PtCd3Ag (Cm)

PtCd3Ag was built from PtAg4 (I4/m) by replacing 75% of the Ag by Cd in an ordered pattern.

Method
We optimised the atoms and lattice with plane-wave r2SCAN in our DFT code, keeping the symmetry. We then ran RPA@r2SCAN (VASP) on the result. For comparison we relaxed it with the hybrid HSE06 (our DFT code) and PBEsol (our DFT code).

Computing times, on virtual CPUs of a shared AMD EPYC server
Method | k-points | One run
r2SCAN (our DFT code) | 11×11×11 | 3.8 min on 1 CPU
r2SCAN (VASP) | 11×11×11 | not given
PBEsol (our DFT code) | 11×11×11 | 2.5 min on 1 CPU
HSE06 (our DFT code) | 9×9×9 | 73 s on 8 CPUs
RPA@r2SCAN (VASP) | n/a | not given
One run is the wall time to compute the 5-atom cell from scratch, at fixed geometry with those k-points, plus any analysis of its bands, orbitals and charges, which differs between methods. The RPA's time for a cell covers about twenty starts of its program, on the primitive cell and several k-meshes, which count as one run.

The RPA's numerical error is about 5 meV per atom in a crystal with a clear gap and 15 in one without, or at times three times that, so it doesn't resolve smaller differences. HSE06 tends to make a metal's bands too wide and its moments too large, so a GGA is often nearer to measurement. The density of states is a broadened average over interpolated bands, and can be 20% or more from the value at the Fermi level itself.

Structure
data_PtCd3Ag
_symmetry_space_group_name_H-M 'Cm'
_symmetry_Int_Tables_number 8
_cell_length_a 8.948
_cell_length_b 4.235
_cell_length_c 6.379
_cell_angle_alpha 90
_cell_angle_beta 130.61
_cell_angle_gamma 90
loop_
_atom_site_label
_atom_site_fract_x
_atom_site_fract_y
_atom_site_fract_z
Cd1 0.2017 0 0.5868
Ag1 0.8061 0 0.4053
Cd2 0.6034 0 0.8212
Cd3 0.3966 0 0.19
Pt1 0.9921 0 0.9967

Properties
Method | Formation energy (eV/atom) | Volume per atom (Å³) | Density of states within 0.4 eV of E_F (states/eV per atom)
r2SCAN | −0.199 | 18.35 | 0.27
HSE06 | −0.242 | 18.59 | 0.24
PBEsol | −0.174 | 17.82 | 0.28
RPA@r2SCAN | −0.208 | n/a | n/a

It has no band gap in r2SCAN. It has none in HSE06 either.

Stability
At 0 K, the machine-learned potential PET-OMat-S finds no imaginary vibration in a supercell of 40 atoms. Its r2SCAN energy of mixing from PtAg4 and PtCd4 in the I4/m structure is −53 meV/atom. In RPA@r2SCAN (VASP), at the r2SCAN geometry, this crystal's energy of mixing from PtAg4 and PtCd4 in the I4/m structure is −47.0 meV/atom.